Relaxed structures: GaAs

Superlattices of GaAs and GaSb were built with (111) interfaces. Each has n planes of As and then n of Sb, and n was varied. Each stands free: its atoms and lattice relaxed, so the two kinds of layer share one in-plane lattice. The two pure crystals are given unstrained, in the same structure.

GaAs (F-43m), relaxed in AM05 (VASP):
{"group": "F-43m", "cell": {"a": 5.67}, "sites": [["As", "4c", 0.25, 0.25, 0.25], ["Ga", "4a", 0, 0, 0]]}

GaAs (F-43m), relaxed in rSCAN (VASP):
{"group": "F-43m", "cell": {"a": 5.665}, "sites": [["As", "4c", 0.25, 0.25, 0.25], ["Ga", "4a", 0, 0, 0]]}

GaAs (F-43m), relaxed in BLYP (SIESTA):
{"group": "F-43m", "cell": {"a": 5.89}, "sites": [["As", "4c", 0.25, 0.25, 0.25], ["Ga", "4a", 0, 0, 0]]}

Ga2SbAs (R3m), 1 + 1 superlattice, relaxed in r2SCAN (our DFT code):
{"group": "R3m", "cell": {"a": 4.177, "c": 20.482}, "sites": [["As", "3a", 0, 0, 0.6248], ["Ga", "3a", 0, 0, 0.505], ["Ga", "3a", 0, 0, 0.9953], ["Sb", "3a", 0, 0, 0.1249]]}

Ga2SbAs (R3m), 1 + 1 superlattice, relaxed in PBEsol (our DFT code):
{"group": "R3m", "cell": {"a": 4.166, "c": 20.433}, "sites": [["As", "3a", 0, 0, 0.375], ["Ga", "3a", 0, 0, 0.0048], ["Ga", "3a", 0, 0, 0.4949], ["Sb", "3a", 0, 0, 0.8753]]}

Ga2SbAs (R3m), 1 + 1 superlattice, relaxed in AM05 (VASP):
{"group": "R3m", "cell": {"a": 4.177, "c": 20.482}, "sites": [["As", "3a", 0, 0, 0.3751], ["Ga", "3a", 0, 0, 0.0047], ["Ga", "3a", 0, 0, 0.495], ["Sb", "3a", 0, 0, 0.8752]]}

Ga2SbAs (R3m), 1 + 1 superlattice, relaxed in rSCAN (VASP):
{"group": "R3m", "cell": {"a": 4.182, "c": 20.481}, "sites": [["As", "3a", 0, 0, 0.6248], ["Ga", "3a", 0, 0, 0.5046], ["Ga", "3a", 0, 0, 0.9956], ["Sb", "3a", 0, 0, 0.125]]}

Ga2SbAs (R3m), 1 + 1 superlattice, relaxed in BLYP (SIESTA):
{"group": "R3m", "cell": {"a": 4.349, "c": 21.29}, "sites": [["As", "3a", 0, 0, 0.6245], ["Ga", "3a", 0, 0, 0.5046], ["Ga", "3a", 0, 0, 0.9957], ["Sb", "3a", 0, 0, 0.1252]]}

Ga2SbAs (R3m), 2 + 2 superlattice, relaxed in r2SCAN (our DFT code):
{"group": "R3m", "cell": {"a": 4.178, "c": 40.932}, "sites": [["As", "3a", 0, 0, 0.3101], ["As", "3a", 0, 0, 0.5647], ["Ga", "3a", 0, 0, 0.2499], ["Ga", "3a", 0, 0, 0.5048], ["Ga", "3a", 0, 0, 0.7503], ["Ga", "3a", 0, 0, 0.9954], ["Sb", "3a", 0, 0, 0.0602], ["Sb", "3a", 0, 0, 0.8147]]}

Ga2SbAs (R3m), 2 + 2 superlattice, relaxed in PBEsol (our DFT code):
{"group": "R3m", "cell": {"a": 4.168, "c": 40.826}, "sites": [["As", "3a", 0, 0, 0.3102], ["As", "3a", 0, 0, 0.5649], ["Ga", "3a", 0, 0, 0.2499], ["Ga", "3a", 0, 0, 0.5049], ["Ga", "3a", 0, 0, 0.7503], ["Ga", "3a", 0, 0, 0.9952], ["Sb", "3a", 0, 0, 0.0601], ["Sb", "3a", 0, 0, 0.8146]]}

Ga2SbAs (P3m1), 3 + 3 superlattice, relaxed in r2SCAN (our DFT code):
{"group": "P3m1", "cell": {"a": 4.178, "c": 20.459}, "sites": [["As", "1a", 0, 0, 0.3658], ["As", "1b", "1/3", "2/3", 0.2084], ["As", "1c", "2/3", "1/3", 0.0511], ["Ga", "1a", 0, 0, 0.0143], ["Ga", "1a", 0, 0, 0.4856], ["Ga", "1b", "1/3", "2/3", 0.3287], ["Ga", "1b", "1/3", "2/3", 0.8376], ["Ga", "1c", "2/3", "1/3", 0.1715], ["Ga", "1c", "2/3", "1/3", 0.6615], ["Sb", "1a", 0, 0, 0.8844], ["Sb", "1b", "1/3", "2/3", 0.7085], ["Sb", "1c", "2/3", "1/3", 0.5326]]}

Ga2SbAs (P3m1), 3 + 3 superlattice, relaxed in PBEsol (our DFT code):
{"group": "P3m1", "cell": {"a": 4.168, "c": 20.404}, "sites": [["As", "1a", 0, 0, 0.6346], ["As", "1b", "1/3", "2/3", 0.9489], ["As", "1c", "2/3", "1/3", 0.7919], ["Ga", "1a", 0, 0, 0.5148], ["Ga", "1a", 0, 0, 0.9853], ["Ga", "1b", "1/3", "2/3", 0.3386], ["Ga", "1b", "1/3", "2/3", 0.8281], ["Ga", "1c", "2/3", "1/3", 0.1623], ["Ga", "1c", "2/3", "1/3", 0.6714], ["Sb", "1a", 0, 0, 0.1153], ["Sb", "1b", "1/3", "2/3", 0.4674], ["Sb", "1c", "2/3", "1/3", 0.2913]]}

Ga2SbAs (R3m), 4 + 4 superlattice, relaxed in r2SCAN (our DFT code):
{"group": "R3m", "cell": {"a": 4.179, "c": 81.791}, "sites": [["As", "3a", 0, 0, 0.2801], ["As", "3a", 0, 0, 0.5348], ["As", "3a", 0, 0, 0.6527], ["As", "3a", 0, 0, 0.9074], ["Ga", "3a", 0, 0, 0.1275], ["Ga", "3a", 0, 0, 0.25], ["Ga", "3a", 0, 0, 0.3727], ["Ga", "3a", 0, 0, 0.5048], ["Ga", "3a", 0, 0, 0.6226], ["Ga", "3a", 0, 0, 0.7501], ["Ga", "3a", 0, 0, 0.8774], ["Ga", "3a", 0, 0, 0.9952], ["Sb", "3a", 0, 0, 0.0277], ["Sb", "3a", 0, 0, 0.1597], ["Sb", "3a", 0, 0, 0.405], ["Sb", "3a", 0, 0, 0.7824]]}

Ga2SbAs (R3m), 4 + 4 superlattice, relaxed in PBEsol (our DFT code):
{"group": "R3m", "cell": {"a": 4.169, "c": 81.561}, "sites": [["As", "3a", 0, 0, 0.0925], ["As", "3a", 0, 0, 0.3473], ["As", "3a", 0, 0, 0.4651], ["As", "3a", 0, 0, 0.7199], ["Ga", "3a", 0, 0, 0.0049], ["Ga", "3a", 0, 0, 0.1226], ["Ga", "3a", 0, 0, 0.2499], ["Ga", "3a", 0, 0, 0.3775], ["Ga", "3a", 0, 0, 0.4951], ["Ga", "3a", 0, 0, 0.6274], ["Ga", "3a", 0, 0, 0.75], ["Ga", "3a", 0, 0, 0.8724], ["Sb", "3a", 0, 0, 0.2177], ["Sb", "3a", 0, 0, 0.595], ["Sb", "3a", 0, 0, 0.8403], ["Sb", "3a", 0, 0, 0.9724]]}
